Relaxed structures: In4AsP3S8Se8

In In4AsP3S8Se8, every In atom was replaced by Al, Sc or Tl. Each began in the structure of In4AsP3S8Se8, and the atoms and the lattice relaxed within its symmetry.

Al4AsP3S8Se8 (C2), relaxed in PBEsol (VASP):
{"group": "C2", "cell": {"a": 17.758, "b": 8.933, "c": 8.027, "beta": 114.84}, "sites": [["Al", "4c", 0.125, 0.6232, 0.8717], ["Al", "4c", 0.1273, 0.1317, 0.3778], ["As", "2a", 0, 0.8712, 0], ["P", "2b", 0, 0.366, 0.5], ["P", "4c", 0.2489, 0.8707, 0.748], ["S", "4c", 0.0001, 0.7381, 0.2312], ["S", "4c", 0.0006, 0.2458, 0.2811], ["S", "4c", 0.2476, 0.7515, 0.5269], ["S", "4c", 0.2491, 0.7464, 0.9652], ["Se", "4c", 0.1179, 0.4945, 0.6024], ["Se", "4c", 0.1231, 0.0099, 0.1075], ["Se", "4c", 0.1326, 0.0034, 0.6464], ["Se", "4c", 0.1331, 0.4992, 0.1453]]}

Sc4AsP3S8Se8 (C2), relaxed in PBEsol (VASP):
{"group": "C2", "cell": {"a": 20.549, "b": 7.576, "c": 7.97, "beta": 110.94}, "sites": [["As", "2a", 0, 0.1447, 0], ["P", "2b", 0, 0.6532, 0.5], ["P", "4c", 0.2488, 0.1484, 0.7602], ["S", "4c", 0.0002, 0.8057, 0.2904], ["S", "4c", 0.0017, 0.3106, 0.2233], ["S", "4c", 0.2471, 0.2774, 0.9815], ["S", "4c", 0.2488, 0.3229, 0.5653], ["Sc", "4c", 0.1251, 0.7431, 0.8757], ["Sc", "4c", 0.1264, 0.2478, 0.379], ["Se", "4c", 0.1022, 0.5083, 0.6015], ["Se", "4c", 0.1093, 0.9994, 0.1122], ["Se", "4c", 0.1481, 0.5072, 0.1518], ["Se", "4c", 0.1494, 0.9973, 0.6412]]}

Tl4AsP3S8Se8 (C2), relaxed in PBEsol (VASP):
{"group": "C2", "cell": {"a": 18.0, "b": 9.357, "c": 8.265, "beta": 114.71}, "sites": [["As", "2a", 0, 0.8721, 0], ["P", "2b", 0, 0.3656, 0.5], ["P", "4c", 0.2488, 0.8689, 0.7477], ["S", "4c", 0.0134, 0.2526, 0.7215], ["S", "4c", 0.0156, 0.7453, 0.2343], ["S", "4c", 0.2344, 0.7592, 0.5231], ["S", "4c", 0.2377, 0.251, 0.0336], ["Se", "4c", 0.113, 0.4949, 0.5698], ["Se", "4c", 0.118, 0.0135, 0.0707], ["Se", "4c", 0.1366, 0.0006, 0.6802], ["Se", "4c", 0.1382, 0.4993, 0.1808], ["Tl", "4c", 0.1232, 0.6109, 0.872], ["Tl", "4c", 0.1275, 0.1181, 0.3783]]}

Tl4AsP3S8Se8 (C2), held on the lattice of In4AsP3S8Se8, relaxed in r2SCAN (VASP):
{"group": "C2", "cell": {"a": 18.421, "b": 9.352, "c": 8.4, "beta": 115.34}, "sites": [["As", "2a", 0, 0.8704, 0], ["P", "2b", 0, 0.3653, 0.5], ["P", "4c", 0.2489, 0.869, 0.7489], ["S", "4c", 0.0107, 0.255, 0.717], ["S", "4c", 0.0119, 0.749, 0.2296], ["S", "4c", 0.2369, 0.7603, 0.5298], ["S", "4c", 0.2403, 0.256, 0.0358], ["Se", "4c", 0.1114, 0.4922, 0.5756], ["Se", "4c", 0.1163, 0.0067, 0.0794], ["Se", "4c", 0.1388, 0.9992, 0.6752], ["Se", "4c", 0.1397, 0.4965, 0.1744], ["Tl", "4c", 0.1242, 0.6122, 0.8726], ["Tl", "4c", 0.1274, 0.1191, 0.3789]]}

Tl4AsP3S8Se8 (C2), held on the lattice of In4AsP3S8Se8, relaxed in PBEsol (VASP):
{"group": "C2", "cell": {"a": 18.024, "b": 9.252, "c": 8.23, "beta": 115.26}, "sites": [["As", "2a", 0, 0.8716, 0], ["P", "2b", 0, 0.3655, 0.5], ["P", "4c", 0.2486, 0.8688, 0.7476], ["S", "4c", 0.0147, 0.2517, 0.7239], ["S", "4c", 0.0169, 0.744, 0.2369], ["S", "4c", 0.2328, 0.7578, 0.5209], ["S", "4c", 0.2365, 0.2504, 0.0309], ["Se", "4c", 0.1132, 0.4956, 0.569], ["Se", "4c", 0.1183, 0.0136, 0.0699], ["Se", "4c", 0.1364, 0.0016, 0.6813], ["Se", "4c", 0.1381, 0.4998, 0.1821], ["Tl", "4c", 0.1232, 0.6121, 0.8723], ["Tl", "4c", 0.1275, 0.1193, 0.3782]]}
